Relaxed structures: MoFe3

Films of MoFe3 with (0001) faces were cut to different thicknesses. Each has the bulk's composition, and bare surfaces. The in-plane lattice was held at the bulk's, and all atoms relaxed.

The (0001) surface of MoFe3 (P63/mmc), 4.0 Å film, spin-polarized, relaxed in PBEsol (VASP):
8
Lattice="5.0509 0 0 -2.5255 4.3742 0 0 0 15.024" pbc="T T F"
Fe 0 1.448 6.587
Mo 2.525 1.458 6.565
Fe -1.272 3.65 6.587
Fe 1.272 3.65 6.587
Fe 1.254 0.724 8.437
Fe 3.797 0.724 8.437
Fe 2.525 2.926 8.437
Mo 0 2.916 8.459

The (0001) surface of MoFe3 (P63/mmc), 6.1 Å film, spin-polarized, relaxed in PBEsol (VASP):
12
Lattice="5.0509 0 0 -2.5255 4.3742 0 0 0 17.048" pbc="T T F"
Fe 0 1.452 6.488
Fe -1.268 3.648 6.488
Fe 1.268 3.648 6.488
Mo 2.525 1.458 6.584
Fe 1.221 0.705 8.524
Fe 3.83 0.705 8.524
Mo 0 2.916 8.524
Fe 2.525 2.965 8.524
Mo 2.525 1.458 10.464
Fe 0 1.452 10.56
Fe -1.268 3.648 10.56
Fe 1.268 3.648 10.56

The (0001) surface of MoFe3 (P63/mmc), 8.1 Å film, spin-polarized, relaxed in PBEsol (VASP):
16
Lattice="5.0509 0 0 -2.5255 4.3742 0 0 0 19.0719" pbc="T T F"
Fe 0 1.438 6.524
Fe -1.28 3.655 6.524
Fe 1.28 3.655 6.524
Mo 2.525 1.458 6.605
Fe 1.215 0.701 8.506
Fe 3.836 0.701 8.506
Fe 2.525 2.972 8.506
Mo 0 2.916 8.552
Mo 2.525 1.458 10.52
Fe 0 1.403 10.566
Fe -1.311 3.673 10.566
Fe 1.311 3.673 10.566
Fe 1.245 0.719 12.548
Fe 3.806 0.719 12.548
Mo 0 2.916 12.467
Fe 2.525 2.937 12.548
